Relaxed structures: PdTe2

Films of PdTe2 with (10-10) faces were cut to different thicknesses. Each has the bulk's composition, and bare surfaces. The in-plane lattice was held at the bulk's, and all atoms relaxed.

The (10-10) surface of PdTe2 (P-3m1), 14.1 Å film, relaxed in PBE (Quantum ESPRESSO):
12
Lattice="4.1028 0 0 0 5.2139 0 0 0 25.9345" pbc="T T F"
Te 0 1.689 6.503
Pd 2.051 0.285 7.529
Te 0 3.983 8.361
Te 2.051 1.523 10.14
Pd 0 0.102 11.154
Te 2.051 3.854 12.111
Te 0 1.36 13.823
Pd 2.051 5.112 14.781
Te 0 3.691 15.795
Te 2.051 1.231 17.573
Pd 0 4.929 18.406
Te 2.051 3.525 19.431

The (10-10) surface of PdTe2 (P-3m1), 17.6 Å film, relaxed in PBE (Quantum ESPRESSO):
15
Lattice="4.1028 0 0 0 5.2139 0 0 0 29.4622" pbc="T T F"
Te 0 1.785 6.519
Pd 2.051 0.389 7.54
Te 0 4.093 8.386
Te 2.051 1.603 10.111
Pd 0 0.19 11.125
Te 2.051 3.966 12.147
Te 0 1.454 13.703
Pd 2.051 0 14.731
Te 0 3.76 15.759
Te 2.051 1.248 17.315
Pd 0 5.024 18.337
Te 2.051 3.611 19.351
Te 0 1.12 21.076
Pd 2.051 4.825 21.922
Te 0 3.429 22.943
